Relaxed structures: CsPbCl3

Biaxial strain was applied to CsPbCl3 in the (111) plane. Positive strain is tensile. Indices refer to the conventional cell of the ordered crystal (Pm-3m). The atoms and the rest of the lattice relaxed, so that the only stress is the imposed one.

CsPbCl3 (Pm-3m), -1.6% biaxial strain in the (111) plane, relaxed in PBEsol (VASP):
{"group": "R-3m", "cell": {"a": 7.811, "c": 9.944}, "sites": [["Cl", "9d", 0, 0.5, 0.5], ["Cs", "3b", 0, 0, 0.5], ["Pb", "3a", 0, 0, 0]]}

CsPbCl3 (Pm-3m), -0.8% biaxial strain in the (111) plane, relaxed in PBEsol (VASP):
{"group": "R-3m", "cell": {"a": 7.875, "c": 9.832}, "sites": [["Cl", "9d", 0, 0.5, 0.5], ["Cs", "3b", 0, 0, 0.5], ["Pb", "3a", 0, 0, 0]]}

CsPbCl3 (Pm-3m), +0.8% biaxial strain in the (111) plane, relaxed in PBEsol (VASP):
{"group": "R-3m", "cell": {"a": 8.002, "c": 9.615}, "sites": [["Cl", "9d", 0, 0.5, 0.5], ["Cs", "3b", 0, 0, 0.5], ["Pb", "3a", 0, 0, 0]]}

CsPbCl3 (Pm-3m), +1.6% biaxial strain in the (111) plane, relaxed in PBEsol (VASP):
{"group": "R-3m", "cell": {"a": 8.065, "c": 9.51}, "sites": [["Cl", "9d", 0, 0.5, 0.5], ["Cs", "3b", 0, 0, 0.5], ["Pb", "3a", 0, 0, 0]]}

CsPbCl3 (Pm-3m), +1.6% biaxial strain in the (111) plane, other dimensions held, relaxed in PBEsol (VASP):
{"group": "R-3m", "cell": {"a": 8.065, "c": 9.722}, "sites": [["Cl", "9d", 0, 0.5, 0.5], ["Cs", "3b", 0, 0, 0.5], ["Pb", "3a", 0, 0, 0]]}
